Relaxed structures from a DFT study of Cu on In's site in InAs (F-43m)

They can include metastable forms and reference structures, such as a clean host or a free molecule. Learned potentials proposed many of the starting structures, and made any amorphous part.

A periodic cell (As27CuIn26, charge -2), relaxed in r2SCAN+rVV10:
54
Lattice="9.1235 0 -9.1235 0 9.1235 -9.1235 9.1235 9.1235 0" pbc="T T T"
In 12.097 12.1 -18.197
In 15.257 15.262 -18.174
As 10.469 10.488 -16.904
As 13.674 13.667 -16.751
As 16.843 16.868 -16.841
In 12.092 9.2 -15.279
In 9.174 12.099 -15.276
In 18.177 15.262 -15.252
In 15.186 12.172 -15.187
In 12.17 15.181 -15.202
In 15.245 18.2 -15.245
As 10.639 7.608 -13.712
As 13.684 10.604 -13.688
As 7.593 10.652 -13.699
As 10.622 13.665 -13.699
As 16.745 13.669 -13.675
As 13.684 16.719 -13.685
In 12.163 6.114 -12.159
In 9.122 9.129 -12.182
In 6.096 12.185 -12.153
In 12.184 12.171 -12.184
In 15.202 15.184 -12.168
In 15.277 9.201 -12.091
In 18.199 12.103 -12.096
In 9.202 15.26 -12.114
In 12.127 18.199 -12.12
As 10.653 4.552 -10.653
As 4.551 10.653 -10.653
As 7.601 7.6 -10.645
As 13.712 7.609 -10.637
As 10.645 10.646 -10.647
As 7.611 13.72 -10.638
As 13.693 13.669 -10.624
As 16.894 10.499 -10.472
As 10.532 16.867 -10.524
In 15.27 12.103 -9.17
In 12.119 15.261 -9.189
In 9.123 6.063 -9.122
In 6.067 9.129 -9.123
In 12.181 9.129 -9.12
In 9.125 12.185 -9.121
Cu 9.119 18.193 -9.126
As 7.592 4.552 -7.593
As 4.538 7.607 -7.605
As 10.644 7.599 -7.601
As 7.602 10.646 -7.599
As 13.695 10.653 -7.592
As 10.639 13.718 -7.605
In 3.032 3.061 -6.087
In 6.089 6.114 -6.079
In 9.126 9.128 -6.06
As 4.562 4.577 -4.559
As 7.61 7.608 -4.529
As 10.653 10.652 -4.546

A periodic cell (As27CuIn26), relaxed in r2SCAN+rVV10:
54
Lattice="9.1235 0 -9.1235 0 9.1235 -9.1235 9.1235 9.1235 0" pbc="T T T"
In 12.091 12.119 -18.206
In 15.241 15.237 -18.221
As 10.463 10.465 -16.905
As 16.855 16.811 -16.866
As 13.665 13.669 -16.746
In 12.088 9.185 -15.278
In 9.168 12.121 -15.276
In 15.175 12.165 -15.201
In 18.205 15.237 -15.25
As 10.64 7.586 -13.713
As 7.61 10.631 -13.704
As 13.669 10.6 -13.699
As 10.627 13.669 -13.704
As 16.712 13.675 -13.69
As 13.672 16.743 -13.697
In 12.162 6.101 -12.169
In 9.128 9.113 -12.18
In 12.169 12.165 -12.191
In 15.187 15.218 -12.178
In 15.255 9.191 -12.118
In 18.182 12.137 -12.117
In 9.151 15.235 -12.133
As 10.64 4.539 -10.658
As 13.701 7.592 -10.654
As 10.644 10.632 -10.656
As 7.597 13.67 -10.65
As 13.678 13.676 -10.652
As 7.597 7.592 -10.649
As 4.541 10.629 -10.638
As 16.872 10.485 -10.499
As 10.498 16.813 -10.519
In 15.254 12.135 -9.183
In 12.112 15.241 -9.16
In 9.118 6.068 -9.129
In 6.066 9.114 -9.119
In 12.17 9.115 -9.138
In 9.12 12.16 -9.127
As 7.59 4.539 -7.605
As 4.532 7.589 -7.606
As 10.634 7.594 -7.612
As 7.589 10.633 -7.603
As 13.693 10.635 -7.624
As 10.64 13.67 -7.604
In 3.04 3.042 -6.083
In 6.076 6.101 -6.085
In 12.162 6.082 -6.087
In 9.109 9.116 -6.077
In 15.258 9.121 -6.146
As 4.559 4.547 -4.564
As 10.622 10.638 -4.555
As 7.593 7.591 -4.546
In 6.078 3.039 -3.044
In 12.097 9.122 -2.992
Cu 9.101 9.087 -0.021

A periodic cell (As27CuIn26, atomic moments summing to 1.3 μB), relaxed in r2SCAN+rVV10:
54
Lattice="9.1235 0 -9.1235 0 9.1235 -9.1235 9.1235 9.1235 0" pbc="T T T"
In 12.119 12.107 -18.214
In 15.241 15.263 -18.215
As 10.496 10.467 -16.877
As 16.834 16.863 -16.841
As 13.681 13.671 -16.741
In 9.159 12.106 -15.256
In 9.098 6.145 -15.236
In 6.112 9.12 -15.23
In 12.121 9.186 -15.25
In 15.201 12.171 -15.202
In 12.166 15.193 -15.206
As 10.65 7.61 -13.691
As 7.601 10.645 -13.684
As 13.684 10.629 -13.686
As 10.63 13.671 -13.691
As 16.738 13.673 -13.681
As 13.684 16.716 -13.685
In 12.164 6.097 -12.158
In 9.124 9.125 -12.165
In 12.166 12.17 -12.17
In 15.207 15.199 -12.162
In 3.016 9.121 -12.135
In 15.243 9.176 -12.127
In 18.226 12.112 -12.116
In 9.159 15.261 -12.133
As 10.644 4.539 -10.639
As 7.605 7.595 -10.643
As 13.691 7.607 -10.644
As 4.565 10.644 -10.646
As 10.642 10.644 -10.642
As 7.612 13.709 -10.635
As 13.686 13.673 -10.632
As 16.86 10.472 -10.508
As 10.528 16.863 -10.536
In 3.008 6.146 -9.143
In 9.124 6.073 -9.122
In 6.084 9.125 -9.122
In 12.163 9.123 -9.123
In 15.251 12.113 -9.139
In 9.124 12.177 -9.121
Cu 9.119 18.223 -9.127
As 7.606 4.54 -7.601
As 4.558 7.611 -7.597
As 10.642 7.593 -7.603
As 7.605 10.643 -7.602
As 13.679 10.642 -7.599
As 10.636 13.708 -7.608
In 3.039 3.071 -6.082
In 6.088 6.097 -6.08
In 9.124 9.123 -6.08
As 4.564 4.57 -4.558
As 7.601 7.607 -4.552
As 10.646 10.644 -4.565
In 6.094 3.068 -3.031

A periodic cell (As27CuIn26, charge -1, atomic moments summing to 0.7 μB), relaxed in r2SCAN+rVV10:
54
Lattice="9.1235 0 -9.1235 0 9.1235 -9.1235 9.1235 9.1235 0" pbc="T T T"
In 12.102 12.121 -18.195
In 15.253 15.253 -18.194
As 10.477 10.489 -16.892
As 16.86 16.837 -16.845
As 13.678 13.676 -16.737
In 12.1 9.197 -15.267
In 9.176 12.122 -15.267
In 6.138 9.114 -15.25
In 15.189 12.171 -15.187
In 12.171 15.201 -15.199
In 18.208 15.25 -15.238
As 10.646 7.608 -13.701
As 13.684 10.61 -13.685
As 7.608 10.654 -13.693
As 10.634 13.676 -13.691
As 16.736 13.677 -13.676
As 13.686 16.738 -13.683
In 12.171 6.121 -12.154
In 9.128 9.129 -12.172
In 12.183 12.171 -12.178
In 15.203 15.204 -12.165
In 2.996 9.113 -12.107
In 15.273 9.204 -12.095
In 18.204 12.13 -12.1
In 9.179 15.253 -12.118
As 10.655 4.557 -10.648
As 7.605 7.603 -10.641
As 13.715 7.613 -10.635
As 10.65 10.646 -10.643
As 4.554 10.651 -10.636
As 7.612 13.702 -10.635
As 13.693 13.678 -10.631
As 16.891 10.504 -10.479
As 10.524 16.837 -10.508
In 15.27 12.129 -9.163
In 12.13 15.25 -9.157
In 9.126 6.073 -9.12
In 6.075 9.127 -9.114
In 12.179 9.128 -9.12
In 9.129 12.176 -9.116
Cu 9.117 18.211 -9.128
As 7.598 4.558 -7.59
As 4.545 7.609 -7.597
As 10.645 7.603 -7.6
As 7.603 10.645 -7.593
As 13.7 10.652 -7.601
As 10.648 13.695 -7.595
In 3.049 3.06 -6.072
In 6.091 6.12 -6.072
In 9.126 9.127 -6.063
As 4.568 4.577 -4.552
As 7.61 7.612 -4.528
As 10.645 10.652 -4.543
In 6.092 3.062 -3.029

A periodic cell (As64CuIn63), relaxed in r2SCAN+rVV10:
128
Lattice="-12.1647 0 12.1647 0 12.1647 12.1647 -12.1647 12.1647 0" pbc="T T T"
In -9.128 6.09 3.036
As -10.639 10.643 4.532
As -13.663 13.683 4.532
As -4.558 4.556 4.558
As -7.603 7.599 4.562
In -6.083 0.009 6.081
In -12.168 6.09 6.081
In -6.081 6.086 6.082
In -15.202 9.135 6.071
In -9.128 9.139 6.067
In -12.153 12.157 6.058
In -15.19 15.199 6.064
As -7.606 4.556 7.606
As -10.636 7.604 7.599
As -4.561 7.601 7.603
As -13.679 10.647 7.6
As -7.601 10.64 7.6
As -16.724 13.689 7.606
As -10.644 13.682 7.592
As -13.687 16.721 7.599
In -6.102 3.034 9.138
In -9.133 6.08 9.131
In -3.037 6.089 9.127
In -18.261 9.136 9.129
In -12.163 9.122 9.122
In -6.066 9.142 9.128
In -15.203 12.164 9.126
In -9.118 12.17 9.117
In -12.159 15.207 9.119
As -10.651 4.538 10.643
As -13.686 7.599 10.643
As -7.601 7.606 10.634
As -10.641 10.646 10.64
As -4.531 10.648 10.636
As -13.684 13.689 10.645
As -7.593 13.683 10.642
As -16.73 16.72 10.641
As -10.646 16.729 10.646
As -13.689 19.772 10.639
As -16.729 10.648 10.65
As -19.8 13.68 10.665
In -18.249 6.091 12.161
In -12.166 6.07 12.163
In -6.086 6.086 12.164
In -15.207 9.122 12.166
In -9.123 9.123 12.162
In -18.272 12.156 12.175
In -12.165 12.165 12.164
In -6.058 12.159 12.152
Cu -0.007 12.163 12.158
In -21.361 15.164 12.22
In -15.21 15.206 12.17
In -9.119 15.207 12.158
In -12.165 18.268 12.164
In -15.153 21.337 12.189
As -22.966 13.532 13.532
As -13.536 22.905 13.534
As -13.684 4.538 13.68
As -16.731 7.605 13.693
As -10.646 7.6 13.683
As -19.8 10.646 13.69
As -13.689 10.646 13.688
As -7.601 10.65 13.676
As -16.738 13.682 13.685
As -10.646 13.689 13.683
As -4.531 13.684 13.66
As -19.785 16.716 13.676
As -13.683 16.729 13.683
As -7.6 16.722 13.686
As -16.715 19.779 13.674
As -10.642 19.775 13.688
In -21.358 12.23 15.139
In -24.271 15.167 15.137
In -15.127 24.323 15.126
In -15.198 6.08 15.196
In -9.12 6.086 15.208
In -18.265 9.141 15.2
In -12.167 9.123 15.206
In -6.073 9.135 15.197
In -15.212 12.17 15.211
In -9.127 12.164 15.202
In -18.263 15.207 15.208
In -12.171 15.207 15.21
In -6.064 15.2 15.189
In -15.208 18.255 15.204
In -12.196 21.337 15.153
As -13.694 7.605 16.728
As -16.73 10.64 16.727
As -10.652 10.649 16.728
As -19.786 13.668 16.708
As -13.688 13.684 16.736
As -7.607 13.69 16.722
As -22.815 16.718 16.712
As -16.73 16.726 16.722
As -10.643 16.723 16.728
As -19.764 19.782 16.727
As -13.68 19.78 16.712
As -16.699 22.828 16.696
In -12.165 6.086 18.242
In -18.252 12.174 18.242
In -21.285 15.207 18.232
In -18.25 18.252 18.244
In -15.201 9.141 18.261
In -9.131 9.134 18.254
In -12.177 12.159 18.27
In -15.215 15.209 18.256
In -9.139 15.201 18.263
As -13.693 10.646 19.795
As -16.718 13.669 19.776
As -10.669 13.687 19.795
As -19.77 16.726 19.766
As -13.684 16.722 19.775
As -22.819 19.777 19.776
As -16.736 19.784 19.76
As -19.799 22.828 19.793
In -15.144 12.234 21.345
In -18.237 15.209 21.28
In -12.231 15.171 21.349
In -21.29 18.256 21.287
In -15.215 18.254 21.28
In -24.303 21.335 21.335
In -9.207 12.158 21.362
As -16.717 16.721 22.812
As -19.786 19.783 22.816
As -13.538 13.536 22.952
As -22.966 22.906 22.952
In -15.141 15.169 24.266
In -21.348 21.341 24.3

A periodic cell (As64CuIn63, charge -1, atomic moments summing to 0.7 μB), relaxed in r2SCAN+rVV10:
128
Lattice="-12.1647 0 12.1647 0 12.1647 12.1647 -12.1647 12.1647 0" pbc="T T T"
In -6.063 3.036 3.027
In -9.132 6.097 3.033
As -10.644 10.651 4.528
As -13.673 13.688 4.532
As -4.56 4.566 4.56
As -7.604 7.608 4.561
In -6.082 0.007 6.082
In -9.137 3.036 6.1
In -3.027 3.037 6.064
In -12.168 6.085 6.086
In -6.081 6.093 6.083
In -9.134 9.147 6.064
In -12.161 12.162 6.053
As -7.604 4.565 7.604
As -10.635 7.608 7.597
As -4.559 7.609 7.605
As -13.681 10.648 7.597
As -7.6 10.642 7.601
As -16.725 13.695 7.604
As -10.646 13.684 7.591
As -13.69 16.728 7.601
In -6.1 3.037 9.137
In -9.134 6.079 9.134
In -3.031 6.099 9.133
In -12.165 9.121 9.12
In -6.062 9.148 9.135
In -15.206 12.163 9.123
In -9.119 12.171 9.117
In -12.159 15.209 9.118
As -10.646 4.541 10.644
As -13.685 7.598 10.644
As -7.598 7.609 10.634
As -16.731 10.647 10.648
As -10.641 10.645 10.64
As -4.528 10.654 10.644
As -13.685 13.69 10.643
As -7.593 13.685 10.644
As -16.727 16.727 10.639
As -10.646 16.733 10.646
As -13.683 19.786 10.644
As -19.797 13.686 10.657
In -18.243 6.085 12.161
In -12.166 6.062 12.162
In -6.088 6.083 12.166
In -15.208 9.121 12.164
In -9.122 9.12 12.165
In -18.274 12.161 12.169
In -12.165 12.165 12.164
In -6.056 12.163 12.159
Cu -0.006 12.151 12.159
In -21.361 15.155 12.219
In -15.211 15.209 12.17
In -9.118 15.21 12.159
In -12.164 18.272 12.165
In -15.152 21.34 12.202
As -22.965 13.541 13.532
As -13.544 22.916 13.543
As -13.684 4.541 13.683
As -16.731 7.608 13.695
As -10.647 7.597 13.682
As -13.688 10.645 13.688
As -7.599 10.648 13.68
As -19.801 10.651 13.686
As -16.737 13.684 13.684
As -10.644 13.69 13.685
As -4.532 13.687 13.671
As -19.784 16.713 13.672
As -13.683 16.733 13.684
As -7.601 16.727 13.69
As -16.716 19.777 13.672
As -10.644 19.786 13.686
In -21.361 12.231 15.134
In -24.273 15.156 15.135
In -15.134 24.307 15.134
In -15.194 6.079 15.195
In -18.265 9.147 15.196
In -12.164 9.12 15.208
In -6.074 9.126 15.201
In -15.211 12.171 15.211
In -9.124 12.163 15.206
In -18.264 15.206 15.208
In -12.17 15.209 15.211
In -21.286 18.241 15.207
In -15.21 18.255 15.208
In -12.205 21.34 15.152
As -13.694 7.608 16.731
As -16.728 10.642 16.729
As -10.649 10.648 16.731
As -19.786 13.667 16.708
As -13.685 13.684 16.736
As -7.605 13.695 16.724
As -22.82 16.714 16.71
As -16.728 16.722 16.724
As -10.639 16.727 16.728
As -19.766 19.772 16.726
As -13.675 19.777 16.714
As -16.705 22.824 16.704
In -12.162 6.083 18.24
In -18.249 12.176 18.244
In -21.285 15.207 18.229
In -18.248 18.245 18.246
In -15.204 21.29 18.237
In -15.193 9.148 18.267
In -12.169 12.163 18.274
In -15.212 15.207 18.26
In -21.291 21.29 18.254
As -13.684 10.652 19.801
As -16.713 13.667 19.781
As -10.658 13.688 19.797
As -19.769 16.722 19.767
As -13.675 16.715 19.779
As -22.819 19.776 19.776
As -16.729 19.772 19.765
As -19.79 22.824 19.788
In -18.233 15.207 21.282
In -15.209 18.24 21.285
In -21.286 18.255 21.285
In -24.288 21.339 21.339
In -18.257 21.29 21.29
In -15.137 12.234 21.355
In -12.223 15.159 21.355
In -21.36 24.306 21.358
As -16.713 16.714 22.819
As -19.78 19.778 22.82
As -22.953 22.915 22.948
As -13.534 13.544 22.957
In -15.137 15.158 24.273
In -21.344 21.341 24.29

A periodic cell (As64CuIn63, charge -2), relaxed in r2SCAN+rVV10:
128
Lattice="-12.1647 0 12.1647 0 12.1647 12.1647 -12.1647 12.1647 0" pbc="T T T"
As -10.65 10.648 4.528
As -13.687 13.683 4.529
As -4.561 4.565 4.561
As -7.605 7.611 4.558
In -6.081 6.093 6.083
In -9.141 9.144 6.063
In -12.169 12.165 6.051
In -15.192 15.195 6.066
As -7.602 4.565 7.603
As -10.64 7.604 7.599
As -4.557 7.611 7.607
As -13.685 10.645 7.594
As -7.602 10.641 7.601
As -16.728 13.69 7.599
As -10.648 13.682 7.594
As -13.689 16.731 7.601
In -9.136 6.071 9.136
In -12.17 9.12 9.119
In -6.064 9.143 9.14
In -15.21 12.161 9.118
In -9.12 12.171 9.12
In -18.261 15.196 9.136
In -12.16 15.211 9.119
In -15.188 18.27 9.14
As -10.643 4.534 10.644
As -13.683 7.593 10.646
As -7.599 7.603 10.64
As -16.733 10.644 10.643
As -10.642 10.642 10.642
As -19.796 13.683 10.641
As -13.686 13.687 10.642
As -7.594 13.682 10.649
As -16.726 16.731 10.639
As -10.645 16.735 10.646
As -13.679 19.803 10.648
As -4.529 10.647 10.651
In -12.164 6.05 12.165
In -15.209 9.119 12.159
In -9.12 9.119 12.17
In -18.276 12.165 12.16
In -12.164 12.165 12.165
In -6.052 12.165 12.169
In -21.355 15.137 12.223
In -15.209 15.211 12.169
In -9.118 15.211 12.161
In -18.249 18.244 12.175
In -12.164 18.278 12.165
In -15.143 21.35 12.233
Cu -12.164 24.319 12.166
As -22.952 13.539 13.538
As -13.545 22.947 13.545
As -13.685 4.533 13.685
As -16.729 7.603 13.688
As -10.645 7.593 13.683
As -19.798 10.648 13.678
As -13.686 10.642 13.687
As -7.595 10.644 13.686
As -16.733 13.682 13.681
As -10.641 13.688 13.688
As -4.531 13.684 13.688
As -19.782 16.708 13.67
As -13.682 16.735 13.684
As -7.602 16.732 13.69
As -16.716 19.774 13.675
As -10.648 19.803 13.681
In -21.356 12.227 15.136
In -24.269 15.136 15.136
In -12.233 21.351 15.143
In -15.144 24.262 15.143
In -15.192 6.071 15.193
In -18.264 9.143 15.189
In -12.159 9.12 15.21
In -15.208 12.171 15.21
In -9.118 12.161 15.211
In -18.261 15.205 15.207
In -12.168 15.211 15.211
In -6.067 15.196 15.193
In -21.287 18.228 15.206
In -15.211 18.254 15.212
In -9.14 18.27 15.19
In -18.237 21.28 15.21
As -13.687 7.603 16.73
As -16.726 10.641 16.727
As -10.643 10.644 16.735
As -19.781 13.67 16.712
As -13.679 13.682 16.736
As -7.599 13.691 16.73
As -22.822 16.707 16.71
As -16.725 16.717 16.726
As -10.638 16.731 16.727
As -19.77 19.76 16.724
As -13.675 19.774 16.716
As -16.716 22.816 16.715
In -18.246 12.175 18.247
In -21.286 15.205 18.232
In -24.317 18.244 18.244
In -18.246 18.24 18.247
In -15.211 21.28 18.237
In -18.247 24.318 18.247
In -15.188 9.143 18.265
In -12.159 12.165 18.279
In -15.207 15.205 18.262
In -9.136 15.196 18.263
In -12.175 18.244 18.25
In -21.283 21.28 18.257
As -13.677 10.647 19.801
As -16.711 13.669 19.782
As -10.64 13.684 19.799
As -19.767 16.717 19.767
As -13.67 16.708 19.783
As -22.818 19.775 19.778
As -16.723 19.76 19.77
As -19.778 22.816 19.779
In -18.232 15.205 21.286
In -15.206 18.228 21.288
In -21.281 18.254 21.282
In -18.256 21.28 21.283
In -15.136 12.227 21.358
In -12.223 15.136 21.357
In -24.259 21.352 21.352
In -21.349 24.263 21.351
As -16.711 16.707 22.823
As -19.778 19.775 22.818
As -22.948 22.95 22.95
As -13.537 13.539 22.954
In -15.137 15.136 24.27
In -18.243 18.244 24.318
In -21.35 21.352 24.261

A periodic cell (As27CuIn26, charge -1, net moment 1 μB), relaxed in HSE06:
54
Lattice="9.1235 0 -9.1235 0 9.1235 -9.1235 9.1235 9.1235 0" pbc="T T T"
In 12.105 12.127 -18.192
In 15.247 15.246 -18.204
As 10.491 10.506 -16.875
As 16.854 16.816 -16.837
As 13.682 13.68 -16.735
In 12.104 9.2 -15.263
In 9.178 12.129 -15.262
In 6.138 9.122 -15.249
In 15.19 12.171 -15.187
In 12.172 15.2 -15.199
In 18.217 15.243 -15.232
As 10.652 7.61 -13.701
As 13.685 10.615 -13.683
As 7.615 10.654 -13.693
As 10.636 13.681 -13.687
As 16.734 13.681 -13.678
As 13.686 16.74 -13.683
In 12.168 6.114 -12.152
In 9.131 9.125 -12.172
In 12.182 12.171 -12.178
In 15.203 15.204 -12.164
In 2.995 9.122 -12.107
In 15.27 9.204 -12.1
In 18.201 12.136 -12.103
In 9.168 15.244 -12.123
As 10.652 4.556 -10.644
As 7.604 7.604 -10.641
As 13.713 7.614 -10.64
As 10.651 10.647 -10.645
As 4.553 10.653 -10.63
As 7.608 13.694 -10.638
As 13.69 13.682 -10.633
As 16.877 10.52 -10.494
As 10.53 16.816 -10.516
In 15.267 12.135 -9.166
In 9.126 6.074 -9.119
In 6.075 9.124 -9.113
In 12.179 9.126 -9.121
In 9.129 12.173 -9.116
In 12.135 15.244 -9.148
Cu 9.118 18.217 -9.127
As 7.602 4.556 -7.593
As 4.544 7.611 -7.592
As 10.646 7.604 -7.598
As 7.601 10.647 -7.593
As 13.702 10.652 -7.606
As 10.651 13.691 -7.592
In 3.051 3.053 -6.07
In 6.093 6.113 -6.076
In 9.124 9.126 -6.064
As 4.568 4.578 -4.553
As 7.606 7.613 -4.531
As 10.64 10.653 -4.543
In 6.088 3.055 -3.034

A periodic cell (As27CuIn26, charge -2), relaxed in HSE06:
54
Lattice="9.1235 0 -9.1235 0 9.1235 -9.1235 9.1235 9.1235 0" pbc="T T T"
In 12.1 12.103 -18.195
In 15.253 15.259 -18.173
As 10.481 10.502 -16.893
As 16.831 16.856 -16.829
As 13.675 13.668 -16.748
In 12.094 9.201 -15.277
In 9.177 12.102 -15.272
In 18.177 15.259 -15.25
In 15.187 12.172 -15.187
In 12.171 15.181 -15.199
In 15.243 18.197 -15.243
As 10.641 7.608 -13.712
As 13.683 10.607 -13.687
As 7.594 10.652 -13.701
As 10.622 13.668 -13.696
As 16.744 13.67 -13.677
As 13.684 16.721 -13.686
In 12.16 6.113 -12.156
In 9.122 9.128 -12.183
In 6.094 12.181 -12.154
In 12.182 12.171 -12.185
In 15.199 15.184 -12.17
In 15.275 9.203 -12.093
In 18.195 12.107 -12.1
In 9.201 15.259 -12.115
In 12.129 18.197 -12.123
As 10.65 4.55 -10.65
As 4.549 10.652 -10.651
As 7.6 7.599 -10.647
As 13.713 7.609 -10.639
As 10.646 10.647 -10.647
As 7.608 13.718 -10.64
As 13.692 13.67 -10.627
As 16.882 10.514 -10.483
As 10.544 16.855 -10.535
In 15.267 12.108 -9.172
In 12.122 15.257 -9.19
In 9.123 6.064 -9.122
In 6.066 9.128 -9.123
In 12.182 9.128 -9.12
In 9.125 12.185 -9.121
Cu 9.119 18.194 -9.127
As 7.596 4.55 -7.595
As 4.537 7.608 -7.604
As 10.645 7.598 -7.599
As 7.601 10.647 -7.599
As 13.697 10.652 -7.594
As 10.642 13.716 -7.603
In 3.034 3.057 -6.086
In 6.092 6.113 -6.083
In 9.126 9.128 -6.061
As 4.563 4.58 -4.559
As 7.609 7.608 -4.53
As 10.652 10.652 -4.544

A periodic cell (As27CuIn26, charge -1, net moment 1 μB), relaxed in HSE06:
54
Lattice="9.1235 0 -9.1235 0 9.1235 -9.1235 9.1235 9.1235 0" pbc="T T T"
In 12.107 12.124 -18.197
In 15.242 15.234 -18.212
As 10.505 10.507 -16.871
As 16.845 16.792 -16.836
As 13.679 13.677 -16.738
In 12.109 9.192 -15.263
In 9.182 12.124 -15.265
In 15.261 18.232 -15.255
In 15.19 12.168 -15.191
In 12.171 15.197 -15.2
In 18.218 15.232 -15.232
As 10.65 7.605 -13.707
As 7.615 10.646 -13.705
As 13.686 10.614 -13.687
As 10.638 13.676 -13.69
As 16.733 13.678 -13.68
As 13.685 16.737 -13.685
In 12.168 6.105 -12.16
In 9.129 9.121 -12.178
In 12.183 12.167 -12.18
In 15.2 15.2 -12.167
In 2.993 9.118 -12.108
In 15.267 9.194 -12.11
In 18.2 12.132 -12.11
In 9.171 15.243 -12.122
As 10.652 4.552 -10.65
As 7.603 7.601 -10.645
As 13.713 7.607 -10.646
As 10.65 10.643 -10.649
As 4.554 10.651 -10.636
As 7.606 13.688 -10.647
As 13.69 13.678 -10.635
As 16.87 10.519 -10.512
As 10.539 16.809 -10.526
In 15.266 12.128 -9.174
In 12.13 15.245 -9.152
In 9.125 6.068 -9.123
In 6.074 9.122 -9.117
In 12.18 9.12 -9.126
Cu 18.195 9.123 -9.078
In 9.128 12.17 -9.12
As 7.603 4.547 -7.598
As 4.548 7.606 -7.595
As 10.646 7.6 -7.603
As 7.601 10.644 -7.597
As 13.709 10.642 -7.613
As 10.653 13.684 -7.596
In 3.055 3.042 -6.08
In 6.095 6.102 -6.082
In 9.124 9.122 -6.069
As 4.568 4.569 -4.561
As 7.606 7.605 -4.537
As 10.641 10.651 -4.548
In 6.09 3.045 -3.045

A periodic cell (As27CuIn26), relaxed in HSE06:
54
Lattice="9.1235 0 -9.1235 0 9.1235 -9.1235 9.1235 9.1235 0" pbc="T T T"
In 12.093 12.127 -18.202
In 15.236 15.232 -18.229
As 10.476 10.477 -16.889
As 16.848 16.793 -16.857
As 13.669 13.672 -16.742
In 12.093 9.187 -15.272
In 9.171 12.129 -15.274
In 15.177 12.162 -15.201
In 18.214 15.232 -15.245
As 10.644 7.589 -13.711
As 7.614 10.634 -13.706
As 13.67 10.604 -13.699
As 10.631 13.672 -13.699
As 16.712 13.676 -13.694
As 13.673 16.737 -13.696
In 12.16 6.098 -12.168
In 9.128 9.112 -12.18
In 12.17 12.162 -12.191
In 15.19 15.213 -12.176
In 15.252 9.192 -12.121
In 18.18 12.141 -12.119
In 9.143 15.231 -12.139
As 10.637 4.538 -10.656
As 13.702 7.595 -10.657
As 10.643 10.634 -10.658
As 7.595 13.667 -10.653
As 13.675 13.677 -10.653
As 7.596 7.594 -10.65
As 4.538 10.632 -10.633
As 16.861 10.495 -10.511
As 10.507 16.794 -10.526
In 15.252 12.14 -9.186
In 12.117 15.236 -9.151
In 9.116 6.068 -9.13
In 6.066 9.112 -9.118
In 12.169 9.113 -9.141
In 9.118 12.157 -9.128
As 7.591 4.538 -7.607
As 4.532 7.593 -7.602
As 10.634 7.596 -7.613
As 7.588 10.634 -7.603
As 13.694 10.635 -7.629
As 10.641 13.665 -7.603
In 3.042 3.039 -6.082
In 6.077 6.099 -6.088
In 12.159 6.081 -6.089
In 9.106 9.113 -6.079
In 15.256 9.128 -6.144
As 4.558 4.55 -4.566
As 10.617 10.638 -4.554
As 7.588 7.594 -4.547
In 6.074 3.037 -3.048
In 12.098 9.129 -2.993
Cu 9.103 9.089 -0.019

A periodic cell (As27CuIn26, charge -1, net moment 1 μB), relaxed in DD-RSH-CAM:
54
Lattice="9.1235 0 -9.1235 0 9.1235 -9.1235 9.1235 9.1235 0" pbc="T T T"
In 12.107 12.13 -18.19
In 15.241 15.238 -18.207
As 10.505 10.52 -16.861
As 16.836 16.791 -16.82
As 13.677 13.683 -16.734
In 6.14 9.124 -15.251
In 12.107 9.2 -15.26
In 9.18 12.132 -15.26
In 15.192 12.174 -15.189
In 12.174 15.209 -15.196
In 18.22 15.237 -15.227
As 10.651 7.61 -13.7
As 13.685 10.621 -13.684
As 7.615 10.655 -13.694
As 10.637 13.683 -13.691
As 16.734 13.685 -13.675
As 13.687 16.754 -13.682
In 6.078 6.089 -12.166
In 12.171 6.112 -12.155
In 9.13 9.125 -12.172
In 6.088 12.172 -12.156
In 12.181 12.174 -12.175
In 2.993 9.124 -12.106
In 15.266 9.205 -12.103
In 18.198 12.14 -12.105
In 9.165 15.238 -12.13
As 10.655 4.559 -10.647
As 7.606 7.605 -10.639
As 13.714 7.613 -10.64
As 10.652 10.647 -10.643
As 4.55 10.653 -10.63
As 7.607 13.693 -10.64
As 13.694 13.685 -10.632
As 16.863 10.535 -10.509
As 10.547 16.792 -10.534
In 15.265 12.138 -9.169
In 9.127 6.072 -9.118
In 6.074 9.125 -9.115
In 12.182 9.125 -9.121
In 9.128 12.173 -9.117
In 12.139 15.238 -9.145
Cu 9.117 18.208 -9.127
As 7.598 4.559 -7.59
As 4.545 7.612 -7.593
As 10.646 7.606 -7.599
As 7.602 10.646 -7.592
As 13.705 10.654 -7.606
As 10.651 13.688 -7.593
In 3.05 3.047 -6.072
In 6.09 6.112 -6.074
In 9.126 9.125 -6.062
As 4.568 4.57 -4.554
As 7.605 7.613 -4.531
As 10.639 10.655 -4.541

A periodic cell (As27CuIn26, charge -2), relaxed in DD-RSH-CAM:
54
Lattice="9.1235 0 -9.1235 0 9.1235 -9.1235 9.1235 9.1235 0" pbc="T T T"
In 12.101 12.104 -18.194
In 15.251 15.257 -18.171
As 10.483 10.506 -16.891
As 16.823 16.851 -16.82
As 13.675 13.667 -16.748
In 12.094 9.204 -15.277
In 9.178 12.103 -15.272
In 15.187 12.171 -15.187
In 12.171 15.181 -15.2
In 18.175 15.257 -15.248
In 15.24 18.197 -15.24
As 10.642 7.608 -13.714
As 13.683 10.606 -13.687
As 7.594 10.654 -13.701
As 10.622 13.667 -13.697
As 16.744 13.669 -13.677
As 13.684 16.719 -13.686
In 12.161 6.113 -12.156
In 9.122 9.128 -12.184
In 6.095 12.182 -12.153
In 12.182 12.171 -12.185
In 15.2 15.184 -12.17
In 15.275 9.206 -12.093
In 18.194 12.108 -12.101
In 9.204 15.257 -12.117
In 12.132 18.197 -12.126
As 10.651 4.55 -10.651
As 4.549 10.654 -10.652
As 7.601 7.599 -10.646
As 13.715 7.609 -10.64
As 10.646 10.647 -10.647
As 7.608 13.72 -10.64
As 13.692 13.669 -10.627
As 16.879 10.519 -10.486
As 10.553 16.85 -10.542
In 15.266 12.109 -9.172
In 12.125 15.256 -9.192
In 9.123 6.063 -9.122
In 6.065 9.128 -9.123
In 12.183 9.127 -9.12
In 9.125 12.186 -9.121
Cu 9.119 18.189 -9.127
As 7.595 4.549 -7.593
As 4.535 7.608 -7.603
As 10.645 7.599 -7.599
As 7.601 10.647 -7.599
As 13.697 10.654 -7.593
As 10.642 13.718 -7.603
In 3.034 3.058 -6.086
In 6.091 6.113 -6.083
In 9.126 9.128 -6.059
As 4.563 4.58 -4.559
As 7.608 7.608 -4.528
As 10.653 10.653 -4.544
